Relaxed structures: InGa3S6

In InGa3S6, one In atom in 4 was replaced by Zn or Ge. All runs used one cell of 40 atoms, in which the atoms and the lattice relaxed.

Zn substituting for In in InGa3S6 (R3), 1 in 4, relaxed in PBE:
{"group": "R3", "cell": {"a": 12.59, "c": 17.05}, "sites": [["Ga", "3a", 0, 0, 0.1466], ["Ga", "3a", 0, 0, 0.3584], ["Ga", "3a", 0, 0, 0.8453], ["Ga", "9b", 0.0066, 0.5039, 0.3581], ["Ga", "9b", 0.1654, 0.3372, 0.1874], ["Ga", "9b", 0.1665, 0.8324, 0.4828], ["In", "9b", 0.0016, 0.4997, 0.642], ["S", "9b", 0.0013, 0.3461, 0.7529], ["S", "9b", 0.0098, 0.8292, 0.0857], ["S", "9b", 0.0113, 0.1519, 0.2486], ["S", "9b", 0.0113, 0.6528, 0.249], ["S", "9b", 0.0178, 0.1873, 0.5834], ["S", "9b", 0.1543, 0.1487, 0.7482], ["S", "9b", 0.1685, 0.6809, 0.086], ["S", "9b", 0.1792, 0.4858, 0.5815], ["Zn", "3a", 0, 0, 0.6328]]}

Ge substituting for In in InGa3S6 (R3), 1 in 4, spin-polarized, relaxed in PBE:
{"group": "R3", "cell": {"a": 12.624, "c": 17.08}, "sites": [["Ga", "3a", 0, 0, 0.1471], ["Ga", "3a", 0, 0, 0.3575], ["Ga", "3a", 0, 0, 0.8508], ["Ga", "9b", 0.0013, 0.5004, 0.1481], ["Ga", "9b", 0.0015, 0.5007, 0.3571], ["Ga", "9b", 0.1678, 0.8321, 0.1856], ["Ge", "3a", 0, 0, 0.6475], ["In", "9b", 0.1665, 0.3338, 0.9745], ["S", "9b", 0.0006, 0.3461, 0.7526], ["S", "9b", 0.0101, 0.651, 0.2478], ["S", "9b", 0.0113, 0.8309, 0.0851], ["S", "9b", 0.0122, 0.1524, 0.2482], ["S", "9b", 0.0149, 0.1846, 0.5827], ["S", "9b", 0.153, 0.1529, 0.7508], ["S", "9b", 0.1679, 0.68, 0.0849], ["S", "9b", 0.1765, 0.4828, 0.5817]]}
